Relaxed structures: ZnS

In ZnS, one S atom in 16 (site 1 of 2) was replaced by C, Ge or Sn. All runs used one cell of 32 atoms, in which the atoms and the lattice relaxed.

C substituting for S (site 1 of 2) in ZnS (P63mc), 1 in 16, spin-polarized, relaxed in r2SCAN:
{"group": "P3m1", "cell": {"a": 7.563, "c": 12.329}, "sites": [["C", "1a", 0, 0, 0.8061], ["S", "1a", 0, 0, 0.3117], ["S", "1b", "1/3", "2/3", 0.0624], ["S", "1c", "2/3", "1/3", 0.5643], ["S", "3d", 0.004, 0.502, 0.811], ["S", "3d", 0.1653, 0.3305, 0.5673], ["S", "3d", 0.3282, 0.1641, 0.0575], ["S", "3d", 0.5004, 0.0009, 0.3133], ["Zn", "1a", 0, 0, 0.4994], ["Zn", "1a", 0, 0, 0.979], ["Zn", "1b", "1/3", "2/3", 0.2504], ["Zn", "1c", "2/3", "1/3", 0.7539], ["Zn", "3d", 0.0008, 0.5004, 0.5035], ["Zn", "3d", 0.1488, 0.2976, 0.7598], ["Zn", "3d", 0.3323, 0.1661, 0.2476], ["Zn", "3d", 0.5, 0, 0.9976]]}

C substituting for S (site 1 of 2) in ZnS (P63mc), 1 in 16, spin-polarized, relaxed in PBEsol (doubtful):
{"group": "P3m1", "cell": {"a": 7.489, "c": 12.307}, "sites": [["C", "1a", 0, 0, 0.8138], ["S", "1a", 0, 0, 0.3119], ["S", "1b", "1/3", "2/3", 0.0621], ["S", "1c", "2/3", "1/3", 0.565], ["S", "3d", 0.0053, 0.5027, 0.8109], ["S", "3d", 0.1655, 0.331, 0.5667], ["S", "3d", 0.3271, 0.1636, 0.0593], ["S", "3d", 0.5003, 0.0006, 0.3138], ["Zn", "1a", 0, 0, 0.4987], ["Zn", "1a", 0, 0, 0.9742], ["Zn", "1b", "1/3", "2/3", 0.2493], ["Zn", "1c", "2/3", "1/3", 0.7546], ["Zn", "3d", 0.0007, 0.5003, 0.5028], ["Zn", "3d", 0.1454, 0.2908, 0.7579], ["Zn", "3d", 0.3331, 0.1666, 0.2475], ["Zn", "3d", 0.5009, 0.0019, 0.9978]]}

C substituting for S (site 1 of 2) in ZnS (P63mc), 1 in 16, spin-polarized, relaxed in r2SCAN+D3(BJ)-ATM:
{"group": "P3m1", "cell": {"a": 7.537, "c": 12.285}, "sites": [["C", "1a", 0, 0, 0.8062], ["S", "1a", 0, 0, 0.3116], ["S", "1b", "1/3", "2/3", 0.0625], ["S", "1c", "2/3", "1/3", 0.5643], ["S", "3d", 0.0039, 0.502, 0.8111], ["S", "3d", 0.1653, 0.3305, 0.5672], ["S", "3d", 0.3281, 0.164, 0.0575], ["S", "3d", 0.5005, 0.0009, 0.3133], ["Zn", "1a", 0, 0, 0.4992], ["Zn", "1a", 0, 0, 0.9794], ["Zn", "1b", "1/3", "2/3", 0.2505], ["Zn", "1c", "2/3", "1/3", 0.7539], ["Zn", "3d", 0, 0.5, 0.9979], ["Zn", "3d", 0.0007, 0.5003, 0.5034], ["Zn", "3d", 0.1495, 0.299, 0.7594], ["Zn", "3d", 0.3323, 0.1661, 0.2476]]}

Ge substituting for S (site 1 of 2) in ZnS (P63mc), 1 in 16, spin-polarized, relaxed in r2SCAN:
{"group": "P3m1", "cell": {"a": 7.6, "c": 12.668}, "sites": [["Ge", "1a", 0, 0, 0.8231], ["S", "1a", 0, 0, 0.3138], ["S", "1b", "1/3", "2/3", 0.063], ["S", "1c", "2/3", "1/3", 0.5627], ["S", "3d", 0.0002, 0.5001, 0.8136], ["S", "3d", 0.0008, 0.5004, 0.3133], ["S", "3d", 0.168, 0.3361, 0.5587], ["S", "3d", 0.3374, 0.1687, 0.0678], ["Zn", "1a", 0, 0, 0.0083], ["Zn", "1a", 0, 0, 0.4987], ["Zn", "1b", "1/3", "2/3", 0.2487], ["Zn", "1c", "2/3", "1/3", 0.7483], ["Zn", "3d", 0.1705, 0.3409, 0.7418], ["Zn", "3d", 0.3349, 0.1674, 0.2512], ["Zn", "3d", 0.5006, 0.0012, 0.0016], ["Zn", "3d", 0.5008, 0.0017, 0.4965]]}

Ge substituting for S (site 1 of 2) in ZnS (P63mc), 1 in 16, spin-polarized, relaxed in PBEsol:
{"group": "P3m1", "cell": {"a": 7.551, "c": 12.594}, "sites": [["Ge", "1a", 0, 0, 0.8231], ["S", "1a", 0, 0, 0.3138], ["S", "1b", "1/3", "2/3", 0.063], ["S", "1c", "2/3", "1/3", 0.5627], ["S", "3d", 0, 0.5, 0.8139], ["S", "3d", 0.0009, 0.5004, 0.3132], ["S", "3d", 0.1681, 0.3362, 0.5587], ["S", "3d", 0.3374, 0.1687, 0.0677], ["Zn", "1a", 0, 0, 0.009], ["Zn", "1a", 0, 0, 0.4987], ["Zn", "1b", "1/3", "2/3", 0.2486], ["Zn", "1c", "2/3", "1/3", 0.7484], ["Zn", "3d", 0.1705, 0.341, 0.7418], ["Zn", "3d", 0.335, 0.1675, 0.2512], ["Zn", "3d", 0.5005, 0.001, 0.0013], ["Zn", "3d", 0.5009, 0.0017, 0.4965]]}

Ge substituting for S (site 1 of 2) in ZnS (P63mc), 1 in 16, spin-polarized, relaxed in r2SCAN+D3(BJ)-ATM:
{"group": "P3m1", "cell": {"a": 7.569, "c": 12.624}, "sites": [["Ge", "1a", 0, 0, 0.8231], ["S", "1a", 0, 0, 0.3139], ["S", "1b", "1/3", "2/3", 0.063], ["S", "1c", "2/3", "1/3", 0.5628], ["S", "3d", 0.0002, 0.5001, 0.8137], ["S", "3d", 0.0009, 0.5004, 0.3133], ["S", "3d", 0.168, 0.3361, 0.5587], ["S", "3d", 0.3374, 0.1687, 0.0678], ["Zn", "1a", 0, 0, 0.0084], ["Zn", "1a", 0, 0, 0.4987], ["Zn", "1b", "1/3", "2/3", 0.2486], ["Zn", "1c", "2/3", "1/3", 0.7484], ["Zn", "3d", 0.1704, 0.3408, 0.7417], ["Zn", "3d", 0.3349, 0.1674, 0.2512], ["Zn", "3d", 0.5006, 0.0011, 0.0014], ["Zn", "3d", 0.5009, 0.0018, 0.4965]]}

Sn substituting for S (site 1 of 2) in ZnS (P63mc), 1 in 16, spin-polarized, relaxed in r2SCAN:
{"group": "P3m1", "cell": {"a": 7.627, "c": 12.753}, "sites": [["S", "1a", 0, 0, 0.3144], ["S", "1b", "1/3", "2/3", 0.0631], ["S", "1c", "2/3", "1/3", 0.5619], ["S", "3d", 0.0014, 0.5007, 0.3132], ["S", "3d", 0.169, 0.3379, 0.5561], ["S", "3d", 0.3407, 0.1703, 0.0706], ["S", "3d", 0.5002, 0.0004, 0.8137], ["Sn", "1a", 0, 0, 0.8241], ["Zn", "1a", 0, 0, 0.0189], ["Zn", "1a", 0, 0, 0.4991], ["Zn", "1b", "1/3", "2/3", 0.2485], ["Zn", "1c", "2/3", "1/3", 0.747], ["Zn", "3d", 0.1773, 0.3546, 0.7373], ["Zn", "3d", 0.3359, 0.168, 0.2527], ["Zn", "3d", 0.5005, 0.001, 0.0024], ["Zn", "3d", 0.5011, 0.0022, 0.495]]}

Sn substituting for S (site 1 of 2) in ZnS (P63mc), 1 in 16, spin-polarized, relaxed in PBEsol:
{"group": "P3m1", "cell": {"a": 7.577, "c": 12.679}, "sites": [["S", "1a", 0, 0, 0.3143], ["S", "1b", "1/3", "2/3", 0.0631], ["S", "1c", "2/3", "1/3", 0.5619], ["S", "3d", 0.0015, 0.5008, 0.3132], ["S", "3d", 0.1689, 0.3378, 0.5561], ["S", "3d", 0.3409, 0.1705, 0.0705], ["S", "3d", 0.5003, 0.0006, 0.814], ["Sn", "1a", 0, 0, 0.8249], ["Zn", "1a", 0, 0, 0.0203], ["Zn", "1a", 0, 0, 0.499], ["Zn", "1b", "1/3", "2/3", 0.2484], ["Zn", "1c", "2/3", "1/3", 0.747], ["Zn", "3d", 0.1774, 0.3548, 0.7373], ["Zn", "3d", 0.3361, 0.168, 0.2526], ["Zn", "3d", 0.5004, 0.0007, 0.0018], ["Zn", "3d", 0.5011, 0.0023, 0.4949]]}

Sn substituting for S (site 1 of 2) in ZnS (P63mc), 1 in 16, spin-polarized, relaxed in r2SCAN+D3(BJ)-ATM:
{"group": "P3m1", "cell": {"a": 7.596, "c": 12.712}, "sites": [["S", "1a", 0, 0, 0.3145], ["S", "1b", "1/3", "2/3", 0.0631], ["S", "1c", "2/3", "1/3", 0.5621], ["S", "3d", 0.0015, 0.5007, 0.3132], ["S", "3d", 0.169, 0.3379, 0.5561], ["S", "3d", 0.3408, 0.1704, 0.0707], ["S", "3d", 0.5002, 0.0003, 0.8138], ["Sn", "1a", 0, 0, 0.8243], ["Zn", "1a", 0, 0, 0.0192], ["Zn", "1a", 0, 0, 0.4991], ["Zn", "1b", "1/3", "2/3", 0.2484], ["Zn", "1c", "2/3", "1/3", 0.7471], ["Zn", "3d", 0.1772, 0.3544, 0.7372], ["Zn", "3d", 0.3359, 0.1679, 0.2527], ["Zn", "3d", 0.5005, 0.0009, 0.0022], ["Zn", "3d", 0.5012, 0.0024, 0.4949]]}
